Relaxed structures: TaOSe

In TaOSe, every Se atom was replaced by S or Te. Each began in the structure of TaOSe, and the atoms and the lattice relaxed within its symmetry.

TaOSe (Cmmm), unstable to distortion according to a learned potential, relaxed in r2SCAN (VASP):
{"group": "Cmmm", "cell": {"a": 6.728, "b": 9.06, "c": 3.257}, "sites": [["O", "4h", 0.1872, 0, 0.5], ["Se", "4i", 0, 0.2845, 0], ["Ta", "2a", 0, 0, 0], ["Ta", "2c", 0, 0.5, 0.5]]}

TaOS (Cmmm), unstable to distortion according to a learned potential, relaxed in r2SCAN (VASP):
{"group": "Cmmm", "cell": {"a": 6.736, "b": 8.541, "c": 3.207}, "sites": [["O", "4h", 0.1885, 0, 0.5], ["S", "4i", 0, 0.2872, 0], ["Ta", "2a", 0, 0, 0], ["Ta", "2c", 0, 0.5, 0.5]]}

TaOTe (Cmmm), unstable to distortion according to a learned potential, relaxed in r2SCAN (VASP):
{"group": "Cmmm", "cell": {"a": 6.773, "b": 9.944, "c": 3.309}, "sites": [["O", "4h", 0.1864, 0, 0.5], ["Ta", "2a", 0, 0, 0], ["Ta", "2c", 0, 0.5, 0.5], ["Te", "4i", 0, 0.2803, 0]]}

TaOTe (Cmmm), held on the lattice of TaOSe, relaxed in r2SCAN (VASP):
{"group": "Cmmm", "cell": {"a": 6.728, "b": 9.06, "c": 3.258}, "sites": [["O", "4h", 0.1879, 0, 0.5], ["Ta", "2a", 0, 0, 0], ["Ta", "2c", 0, 0.5, 0.5], ["Te", "4i", 0, 0.279, 0]]}

TaOTe (Cmmm), held on the lattice of TaOSe, relaxed in PBE (VASP):
{"group": "Cmmm", "cell": {"a": 6.766, "b": 9.136, "c": 3.266}, "sites": [["O", "4h", 0.1882, 0, 0.5], ["Ta", "2a", 0, 0, 0], ["Ta", "2c", 0, 0.5, 0.5], ["Te", "4i", 0, 0.2787, 0]]}
